Relaxed structures: TaWRu3Co3

Biaxial strain was applied to TaWRu3Co3 in the (001) plane. Positive strain is tensile. The atoms and the rest of the lattice relaxed, so that the only stress is the imposed one.

TaWRu3Co3 (P4mm), relaxed in revTPSS (VASP):
{"group": "P4mm", "cell": {"a": 3.72, "c": 7.395}, "sites": [["Co", "1a", 0, 0, 0.7392], ["Co", "2c", 0, 0.5, 0.5006], ["Ru", "1a", 0, 0, 0.2658], ["Ru", "2c", 0, 0.5, 0.9994], ["Ta", "1b", 0.5, 0.5, 0.7374], ["W", "1b", 0.5, 0.5, 0.2575]]}

TaWRu3Co3 (P4mm), relaxed in optB88-vdW (CP2K):
{"group": "P4mm", "cell": {"a": 3.763, "c": 7.463}, "sites": [["Co", "1a", 0, 0, 0.7396], ["Co", "2c", 0, 0.5, 0.5014], ["Ru", "1a", 0, 0, 0.2664], ["Ru", "2c", 0, 0.5, 0.9981], ["Ta", "1b", 0.5, 0.5, 0.737], ["W", "1b", 0.5, 0.5, 0.2583]]}

TaWRu3Co3 (P4mm), -1.5% biaxial strain in the (001) plane, relaxed in r2SCAN (VASP):
{"group": "P4mm", "cell": {"a": 3.686, "c": 7.546}, "sites": [["Co", "1a", 0, 0, 0.7386], ["Co", "2c", 0, 0.5, 0.5017], ["Ru", "1a", 0, 0, 0.2666], ["Ru", "2c", 0, 0.5, 0.9979], ["Ta", "1b", 0.5, 0.5, 0.7368], ["W", "1b", 0.5, 0.5, 0.2587]]}

TaWRu3Co3 (P4mm), -1.5% biaxial strain in the (001) plane, relaxed in PBEsol (VASP):
{"group": "P4mm", "cell": {"a": 3.67, "c": 7.499}, "sites": [["Co", "1a", 0, 0, 0.7395], ["Co", "2c", 0, 0.5, 0.5011], ["Ru", "1a", 0, 0, 0.2659], ["Ru", "2c", 0, 0.5, 0.9983], ["Ta", "1b", 0.5, 0.5, 0.7367], ["W", "1b", 0.5, 0.5, 0.2591]]}

TaWRu3Co3 (P4mm), -1.5% biaxial strain in the (001) plane, relaxed in revTPSS (VASP):
{"group": "P4mm", "cell": {"a": 3.664, "c": 7.514}, "sites": [["Co", "1a", 0, 0, 0.739], ["Co", "2c", 0, 0.5, 0.501], ["Ru", "1a", 0, 0, 0.2657], ["Ru", "2c", 0, 0.5, 0.9991], ["Ta", "1b", 0.5, 0.5, 0.7368], ["W", "1b", 0.5, 0.5, 0.2584]]}

TaWRu3Co3 (P4mm), -1.5% biaxial strain in the (001) plane, relaxed in optB88-vdW (CP2K):
{"group": "P4mm", "cell": {"a": 3.707, "c": 7.58}, "sites": [["Co", "1a", 0, 0, 0.7396], ["Co", "2c", 0, 0.5, 0.5017], ["Ru", "1a", 0, 0, 0.2662], ["Ru", "2c", 0, 0.5, 0.9978], ["Ta", "1b", 0.5, 0.5, 0.7363], ["W", "1b", 0.5, 0.5, 0.2589]]}

TaWRu3Co3 (P4mm), -0.75% biaxial strain in the (001) plane, relaxed in r2SCAN (VASP):
{"group": "P4mm", "cell": {"a": 3.714, "c": 7.487}, "sites": [["Co", "1a", 0, 0, 0.7388], ["Co", "2c", 0, 0.5, 0.5015], ["Ru", "1a", 0, 0, 0.2667], ["Ru", "2c", 0, 0.5, 0.9981], ["Ta", "1b", 0.5, 0.5, 0.7371], ["W", "1b", 0.5, 0.5, 0.2583]]}

TaWRu3Co3 (P4mm), -0.75% biaxial strain in the (001) plane, relaxed in PBEsol (VASP):
{"group": "P4mm", "cell": {"a": 3.698, "c": 7.44}, "sites": [["Co", "1a", 0, 0, 0.7396], ["Co", "2c", 0, 0.5, 0.5009], ["Ru", "1a", 0, 0, 0.2659], ["Ru", "2c", 0, 0.5, 0.9984], ["Ta", "1b", 0.5, 0.5, 0.737], ["W", "1b", 0.5, 0.5, 0.2588]]}

TaWRu3Co3 (P4mm), -0.75% biaxial strain in the (001) plane, relaxed in revTPSS (VASP):
{"group": "P4mm", "cell": {"a": 3.692, "c": 7.456}, "sites": [["Co", "1a", 0, 0, 0.7391], ["Co", "2c", 0, 0.5, 0.5008], ["Ru", "1a", 0, 0, 0.2658], ["Ru", "2c", 0, 0.5, 0.9992], ["Ta", "1b", 0.5, 0.5, 0.7371], ["W", "1b", 0.5, 0.5, 0.258]]}

TaWRu3Co3 (P4mm), -0.75% biaxial strain in the (001) plane, relaxed in optB88-vdW (CP2K):
{"group": "P4mm", "cell": {"a": 3.735, "c": 7.522}, "sites": [["Co", "1a", 0, 0, 0.7396], ["Co", "2c", 0, 0.5, 0.5015], ["Ru", "1a", 0, 0, 0.2663], ["Ru", "2c", 0, 0.5, 0.9979], ["Ta", "1b", 0.5, 0.5, 0.7367], ["W", "1b", 0.5, 0.5, 0.2586]]}

TaWRu3Co3 (P4mm), +0.75% biaxial strain in the (001) plane, relaxed in r2SCAN (VASP):
{"group": "P4mm", "cell": {"a": 3.77, "c": 7.367}, "sites": [["Co", "1a", 0, 0, 0.739], ["Co", "2c", 0, 0.5, 0.5011], ["Ru", "1a", 0, 0, 0.2668], ["Ru", "2c", 0, 0.5, 0.9984], ["Ta", "1b", 0.5, 0.5, 0.7378], ["W", "1b", 0.5, 0.5, 0.2573]]}

TaWRu3Co3 (P4mm), +0.75% biaxial strain in the (001) plane, relaxed in PBEsol (VASP):
{"group": "P4mm", "cell": {"a": 3.754, "c": 7.318}, "sites": [["Co", "1a", 0, 0, 0.7397], ["Co", "2c", 0, 0.5, 0.5006], ["Ru", "1a", 0, 0, 0.266], ["Ru", "2c", 0, 0.5, 0.9988], ["Ta", "1b", 0.5, 0.5, 0.7376], ["W", "1b", 0.5, 0.5, 0.258]]}

TaWRu3Co3 (P4mm), +0.75% biaxial strain in the (001) plane, relaxed in revTPSS (VASP):
{"group": "P4mm", "cell": {"a": 3.748, "c": 7.335}, "sites": [["Co", "1a", 0, 0, 0.7392], ["Co", "2c", 0, 0.5, 0.5005], ["Ru", "1a", 0, 0, 0.2658], ["Ru", "2c", 0, 0.5, 0.9997], ["Ta", "1b", 0.5, 0.5, 0.7376], ["W", "1b", 0.5, 0.5, 0.257]]}

TaWRu3Co3 (P4mm), +0.75% biaxial strain in the (001) plane, relaxed in optB88-vdW (CP2K):
{"group": "P4mm", "cell": {"a": 3.791, "c": 7.402}, "sites": [["Co", "1a", 0, 0, 0.7395], ["Co", "2c", 0, 0.5, 0.5012], ["Ru", "1a", 0, 0, 0.2664], ["Ru", "2c", 0, 0.5, 0.9982], ["Ta", "1b", 0.5, 0.5, 0.7373], ["W", "1b", 0.5, 0.5, 0.2579]]}

TaWRu3Co3 (P4mm), +1.5% biaxial strain in the (001) plane, relaxed in r2SCAN (VASP):
{"group": "P4mm", "cell": {"a": 3.798, "c": 7.305}, "sites": [["Co", "1a", 0, 0, 0.7389], ["Co", "2c", 0, 0.5, 0.501], ["Ru", "1a", 0, 0, 0.2668], ["Ru", "2c", 0, 0.5, 0.9987], ["Ta", "1b", 0.5, 0.5, 0.7381], ["W", "1b", 0.5, 0.5, 0.2568]]}

TaWRu3Co3 (P4mm), +1.5% biaxial strain in the (001) plane, relaxed in PBEsol (VASP):
{"group": "P4mm", "cell": {"a": 3.782, "c": 7.257}, "sites": [["Co", "1a", 0, 0, 0.7395], ["Co", "2c", 0, 0.5, 0.5006], ["Ru", "1a", 0, 0, 0.2659], ["Ru", "2c", 0, 0.5, 0.999], ["Ta", "1b", 0.5, 0.5, 0.7379], ["W", "1b", 0.5, 0.5, 0.2576]]}

TaWRu3Co3 (P4mm), +1.5% biaxial strain in the (001) plane, relaxed in revTPSS (VASP):
{"group": "P4mm", "cell": {"a": 3.776, "c": 7.274}, "sites": [["Co", "1a", 0, 0, 0.739], ["Co", "2c", 0, 0.5, 0.5004], ["Ru", "1a", 0, 0, 0.2658], ["Ru", "2c", 0, 0.5, 0], ["Ta", "1b", 0.5, 0.5, 0.7379], ["W", "1b", 0.5, 0.5, 0.2565]]}

TaWRu3Co3 (P4mm), +1.5% biaxial strain in the (001) plane, relaxed in optB88-vdW (CP2K):
{"group": "P4mm", "cell": {"a": 3.819, "c": 7.341}, "sites": [["Co", "1a", 0, 0, 0.7394], ["Co", "2c", 0, 0.5, 0.5011], ["Ru", "1a", 0, 0, 0.2665], ["Ru", "2c", 0, 0.5, 0.9984], ["Ta", "1b", 0.5, 0.5, 0.7376], ["W", "1b", 0.5, 0.5, 0.2575]]}

TaWRu3Co3 (P4mm), +1.5% biaxial strain in the (001) plane, other dimensions held, relaxed in r2SCAN (VASP):
{"group": "P4mm", "cell": {"a": 3.798, "c": 7.427}, "sites": [["Co", "1a", 0, 0, 0.7395], ["Co", "2c", 0, 0.5, 0.5007], ["Ru", "1a", 0, 0, 0.2665], ["Ru", "2c", 0, 0.5, 0.999], ["Ta", "1b", 0.5, 0.5, 0.7383], ["W", "1b", 0.5, 0.5, 0.2565]]}

TaWRu3Co3 (P4mm), +1.5% biaxial strain in the (001) plane, other dimensions held, relaxed in PBEsol (VASP):
{"group": "P4mm", "cell": {"a": 3.782, "c": 7.38}, "sites": [["Co", "1a", 0, 0, 0.7402], ["Co", "2c", 0, 0.5, 0.5001], ["Ru", "1a", 0, 0, 0.2656], ["Ru", "2c", 0, 0.5, 0.9993], ["Ta", "1b", 0.5, 0.5, 0.7381], ["W", "1b", 0.5, 0.5, 0.2573]]}

TaWRu3Co3 (P4mm), +1.5% biaxial strain in the (001) plane, other dimensions held, relaxed in revTPSS (VASP):
{"group": "P4mm", "cell": {"a": 3.776, "c": 7.396}, "sites": [["Co", "1a", 0, 0, 0.7396], ["Co", "2c", 0, 0.5, 0.5], ["Ru", "1a", 0, 0, 0.2655], ["Ru", "2c", 0, 0.5, 0.0002], ["Ta", "1b", 0.5, 0.5, 0.7381], ["W", "1b", 0.5, 0.5, 0.2563]]}

TaWRu3Co3 (P4mm), +1.5% biaxial strain in the (001) plane, other dimensions held, relaxed in optB88-vdW (CP2K):
{"group": "P4mm", "cell": {"a": 3.819, "c": 7.461}, "sites": [["Co", "1a", 0, 0, 0.74], ["Co", "2c", 0, 0.5, 0.5008], ["Ru", "1a", 0, 0, 0.2662], ["Ru", "2c", 0, 0.5, 0.9987], ["Ta", "1b", 0.5, 0.5, 0.7377], ["W", "1b", 0.5, 0.5, 0.2571]]}
